Computed properties of HfZr2NbTe8 (C2/m)

The starting structure is that of ZrTe2 (P-3m1), with 1/4 of the Zr replaced by Hf and 1/4 of the Zr replaced by Nb in one ordered arrangement.

We optimised the atoms and lattice with plane-wave r2SCAN+rVV10 in VASP, keeping the symmetry. For comparison we relaxed it with rev-vdW-DF2 (VASP).

Computing times, on virtual CPUs of a shared Intel Xeon server
Method | k-points | One run
r2SCAN+rVV10 (VASP) | 8×5×8 | 6.5 min on 16 CPUs
rev-vdW-DF2 (VASP) | 8×5×8 | 6.3 min on 16 CPUs
MS-B86bl (VASP) | 8×5×8 | 5.6 min on 12 CPUs
One run is the wall time to compute the 12-atom cell from scratch, at fixed geometry with those k-points, plus any analysis of its bands, orbitals and charges, which differs between methods.

The density of states is a broadened average over interpolated bands, and can be 20% or more from the value at the Fermi level itself.

The crystal is monoclinic (C2/m). Its primitive cell in fractional coordinates:
a, b, c = 3.902, 6.763, 14.116 Å; α, β, γ = 103.85°, 97.94°, 90°
Zr 0.7498 0.7497 0.4995
Zr 0.2502 0.2503 0.5005
Nb 0 0 0
Te 0.6834 0.017 0.3668
Te 0.065 0.7359 0.13
Te 0.183 0.5153 0.3661
Te 0.5644 0.2264 0.1288
Te 0.4356 0.7736 0.8712
Te 0.817 0.4847 0.6339
Te 0.935 0.2641 0.87
Te 0.3166 0.983 0.6332
Hf 0.5 0.5 0

Formation energy (eV/atom): r2SCAN+rVV10 gives −0.877, rev-vdW-DF2 gives −0.742
Volume per atom (Å³): r2SCAN+rVV10 gives 29.83, rev-vdW-DF2 gives 28.71
Density of states within 0.4 eV of E_F (states/eV per atom): r2SCAN+rVV10 gives 0.42, rev-vdW-DF2 gives 0.48

It has no band gap in r2SCAN+rVV10, and the states at the Fermi level are mainly Nb d, Te p and Zr d.